Orthorhombic Zr3Ta3Sb4 from first principles

Zr3Ta3Sb4 was built from Zr3Ta3Pb4 (Amm2; itself made from Ta3Ga2 by substitution) by replacing Pb by Sb.

The geometry is from PBE (GPAW, 550 eV cutoff) under symmetry constraints. Values from the machine-learned potential PET-OMat-S follow a separate relaxation.

Computing times, on virtual CPUs of a shared server
Method | k-points | One run
PBE (GPAW) | 8×4×4 | 2.9 min on 6 CPUs
r2SCAN (VASP) | 8×4×4 | not given
PET-OMat-S | n/a | under 1 s on 1 CPU
One run is the wall time to compute the 10-atom cell from scratch, at fixed geometry with those k-points, plus any analysis of its bands, orbitals and charges, which differs between methods.

A machine-learned potential finds that this structure, once disturbed, distorts and gains at least 8 meV per atom. The density of states is a broadened average over interpolated bands, and can be 20% or more from the value at the Fermi level itself.

The crystal is orthorhombic (Amm2). Its primitive cell in extended XYZ format, in Å:
10
Lattice="3.5354 0 0 0 5.459 5.521 0 -5.459 5.521" pbc="T T T"
Zr 1.768 0 1.599
Zr 0 2.704 8.276
Zr 0 -2.704 8.276
Ta 1.768 -1.539 5.529
Ta 1.768 0 9.453
Ta 1.768 1.539 5.529
Sb 0 -3.791 5.485
Sb 0 0 3.913
Sb 0 0 7.187
Sb 0 3.791 5.485

Property | Method and value
Formation energy (eV/atom) | PBE gives −0.170, PET-OMat-S gives −0.165
Volume per atom (Å³) | PBE gives 21.31, PET-OMat-S gives 21.48
Density of states at E_F (states/eV per atom) | PBE gives 0.77

It has no band gap in PBE, and the states at the Fermi level are mainly Ta d and Zr d.

At 0 K, PET-OMat-S finds it unstable against strain.